Computed properties of Cs2CdS2O6 (R-3m)

This crystal was modelled from Cs2CdSe2O6 (R-3m) by replacing Se by S.

How was it computed?
The geometry is from PBEsol (VASP, 520 eV cutoff) under symmetry constraints. Values from the machine-learned potential SevenNet-0+D3(BJ) follow a separate relaxation.

Computing times, on virtual CPUs of a shared server
Method | k-points | One run
PBEsol (VASP) | 5×5×5 | 2.8 min on 1 CPU
SevenNet-0+D3(BJ) | n/a | under 1 s on 1 CPU
One run is the wall time to compute the 11-atom cell from scratch, at fixed geometry with those k-points, plus any analysis of its bands, orbitals and charges, which differs between methods.

The formation energy's elemental references include the S8 molecule.

What does the calculation predict?
Band gap (eV): PBEsol gives 3.29
Formation energy (eV/atom): PBEsol gives −1.616, SevenNet-0+D3(BJ) gives −1.650
Volume per atom (Å³): PBEsol gives 17.41, SevenNet-0+D3(BJ) gives 17.34
Bulk modulus (GPa): SevenNet-0+D3(BJ) gives 31
Harmonic-mean electron mass (m_e): PBEsol gives 0.574

In PBEsol the gap is indirect; the valence edge is mainly O p and S p.

What is known of its stability?
At 0 K, SevenNet-0+D3(BJ) finds no imaginary vibration in a supercell of 44 atoms.

Where are the atoms?
data_Cs2CdS2O6
_symmetry_space_group_name_H-M 'R-3m'
_symmetry_Int_Tables_number 166
_cell_length_a 5.634
_cell_length_b 5.634
_cell_length_c 20.895
_cell_angle_alpha 90
_cell_angle_beta 90
_cell_angle_gamma 120
loop_
_atom_site_label
_atom_site_fract_x
_atom_site_fract_y
_atom_site_fract_z
O1 0.1885 0.3769 0.0692
S1 0 0 0.3723
Cd1 0 0 0
Cs1 0 0 0.2058

Cd has 6 O at 2.34 Å.